Relaxed structures: Hf4FeIr3

One point defect at a time was put into Hf4FeIr3: Fe-on-Hf antisite; Ir-on-Hf antisite; Ir vacancy (8-fold site). The perfect cell has 32 atoms. Its lattice was held, and the atoms relaxed.

Hf4FeIr3 (I4/mmm), spin-polarized, relaxed in r2SCAN:
{"group": "I4/mmm", "cell": {"a": 4.619, "c": 12.825}, "sites": [["Fe", "2a", 0, 0, 0], ["Hf", "8g", 0, 0.5, 0.1235], ["Ir", "2b", 0, 0, 0.5], ["Ir", "4e", 0, 0, 0.2475]]}

A neutral Fe-on-Hf antisite in Hf4FeIr3 (I4/mmm), 32-atom cell, spin-polarized, relaxed in r2SCAN:
32
Lattice="-4.6194 4.6194 0 -4.6194 -4.6194 0 0 4.6194 12.8248" pbc="T T T"
Hf -4.619 -2.31 1.578
Hf -6.929 0 1.566
Hf -2.31 0 1.584
Hf -4.619 2.31 1.578
Ir -4.606 0 3.167
Ir -4.633 4.619 3.167
Ir -6.929 2.302 3.277
Ir -2.31 2.318 3.277
Hf -4.619 -2.31 4.844
Hf -6.929 0 4.839
Hf -4.619 2.31 4.844
Hf -2.31 0 4.902
Ir -4.648 0 6.416
Ir -4.591 4.619 6.416
Fe -2.31 2.192 6.498
Fe -6.929 2.428 6.498
Fe -6.929 4.619 7.933
Hf -4.619 2.31 8.012
Hf -2.31 4.619 8.002
Hf -4.619 6.929 8.012
Ir -4.588 0 9.607
Ir -6.929 2.292 9.585
Ir -2.31 2.327 9.585
Ir -4.651 4.619 9.607
Hf -6.929 4.619 11.149
Hf -4.619 2.31 11.219
Hf -2.31 4.619 11.215
Hf -4.619 6.929 11.219
Fe -4.616 0 12.806
Ir -6.929 2.316 12.82
Fe -4.623 4.619 12.806
Ir -6.929 6.923 12.82

A neutral Fe-on-Hf antisite in Hf4FeIr3 (I4/mmm), 32-atom cell, spin-polarized, relaxed in PBEsol:
32
Lattice="-4.5186 4.5186 0 -4.5186 -4.5186 0 0 4.5186 13.1119" pbc="T T T"
Hf -4.519 -2.259 1.604
Hf -6.778 0 1.608
Hf -2.259 0 1.601
Hf -4.519 2.259 1.604
Ir -4.502 0 3.175
Ir -4.535 4.519 3.175
Ir -6.778 2.262 3.43
Ir -2.259 2.256 3.43
Hf -4.519 -2.259 4.973
Hf -6.778 0 4.961
Hf -2.259 0 5.05
Hf -4.519 2.259 4.973
Ir -4.556 0 6.576
Fe -2.259 2.177 6.637
Fe -6.778 2.342 6.637
Ir -4.482 4.519 6.576
Fe -6.778 4.519 8.082
Hf -4.519 2.259 8.178
Hf -2.259 4.519 8.173
Hf -4.519 6.778 8.178
Ir -6.778 2.266 9.717
Ir -2.259 2.252 9.717
Ir -4.494 0 9.889
Ir -4.543 4.519 9.889
Hf -6.778 4.519 11.428
Hf -4.519 2.259 11.472
Hf -2.259 4.519 11.463
Hf -4.519 6.778 11.472
Fe -4.518 0 13.086
Ir -6.778 2.265 13.087
Ir -2.259 2.254 13.087
Fe -4.519 4.519 13.086

A neutral Ir-on-Hf antisite in Hf4FeIr3 (I4/mmm), 32-atom cell, spin-polarized, relaxed in r2SCAN:
32
Lattice="-4.6194 4.6194 0 -4.6194 -4.6194 0 0 4.6194 12.8248" pbc="T T T"
Ir -6.929 -2.295 0.007
Ir -6.929 2.295 0.007
Hf -6.929 0 1.516
Hf -4.619 -2.31 1.578
Hf -2.31 0 1.634
Hf -4.619 2.31 1.578
Ir -4.584 0 3.152
Ir -4.655 4.619 3.152
Ir -6.929 2.311 3.282
Ir -2.31 2.308 3.282
Hf -4.619 -2.31 4.846
Hf -6.929 0 4.774
Hf -4.619 2.31 4.846
Hf -2.31 0 5.066
Ir -4.73 0 6.374
Ir -4.509 4.619 6.374
Fe -2.31 2.268 6.479
Fe -6.929 2.352 6.479
Hf -4.619 2.31 8.019
Ir -6.929 4.619 7.987
Hf -2.31 4.619 7.967
Hf -4.619 6.929 8.019
Ir -4.679 0 9.599
Ir -6.929 2.162 9.635
Ir -2.31 2.457 9.635
Ir -4.559 4.619 9.599
Hf -6.929 4.619 10.963
Hf -4.619 2.31 11.217
Hf -4.619 6.929 11.217
Hf -2.31 4.619 11.297
Fe -9.211 4.619 12.808
Fe -4.647 4.619 12.808

A neutral Ir-on-Hf antisite in Hf4FeIr3 (I4/mmm), 32-atom cell, spin-polarized, relaxed in PBEsol:
32
Lattice="-4.5186 4.5186 0 -4.5186 -4.5186 0 0 4.5186 13.1119" pbc="T T T"
Hf -4.519 -2.259 1.612
Hf -6.778 0 1.607
Hf -2.259 0 1.619
Hf -4.519 2.259 1.612
Ir -4.487 0 3.17
Ir -4.55 4.519 3.17
Ir -2.259 2.219 3.407
Ir -6.778 2.299 3.407
Hf -6.778 0 4.876
Hf -4.519 -2.259 4.963
Hf -4.519 2.259 4.963
Hf -2.259 0 5.213
Ir -4.675 0 6.523
Ir -4.362 4.519 6.523
Fe -6.778 2.226 6.612
Fe -2.259 2.293 6.612
Ir -6.778 4.519 7.972
Hf -4.519 2.259 8.16
Hf -2.259 4.519 8.181
Hf -4.519 6.778 8.16
Ir -6.778 2.213 9.786
Ir -2.259 2.306 9.786
Ir -4.456 0 9.913
Ir -4.581 4.519 9.913
Hf -6.778 4.519 11.427
Hf -4.519 2.259 11.475
Hf -2.259 4.519 11.471
Hf -4.519 6.778 11.475
Ir -6.778 2.273 13.108
Fe -4.513 4.519 13.094
Fe -0.006 4.519 13.094
Ir -6.778 6.764 13.108

A neutral Ir vacancy (8-fold site) in Hf4FeIr3 (I4/mmm), 32-atom cell, spin-polarized, relaxed in r2SCAN:
{"group": "I4/mmm", "cell": {"a": 6.533, "c": 25.65}, "sites": [["Fe", "4c", 0, 0.5, 0], ["Fe", "4e", 0, 0, 0.2494], ["Hf", "16m", 0.2451, 0.2451, 0.0601], ["Hf", "16m", 0.2495, 0.2495, 0.3122], ["Ir", "2b", 0, 0, 0.5], ["Ir", "4d", 0, 0.5, 0.25], ["Ir", "4e", 0, 0, 0.1257], ["Ir", "4e", 0, 0, 0.3773], ["Ir", "8g", 0, 0.5, 0.1247]]}

A neutral Ir vacancy (8-fold site) in Hf4FeIr3 (I4/mmm), 32-atom cell, spin-polarized, relaxed in PBEsol:
{"group": "I4/mmm", "cell": {"a": 6.39, "c": 26.224}, "sites": [["Fe", "4c", 0, 0.5, 0], ["Fe", "4e", 0, 0, 0.2484], ["Hf", "16m", 0.2446, 0.2446, 0.0593], ["Hf", "16m", 0.2492, 0.2492, 0.3122], ["Ir", "2b", 0, 0, 0.5], ["Ir", "4d", 0, 0.5, 0.25], ["Ir", "4e", 0, 0, 0.1269], ["Ir", "4e", 0, 0, 0.3762], ["Ir", "8g", 0, 0.5, 0.1209]]}
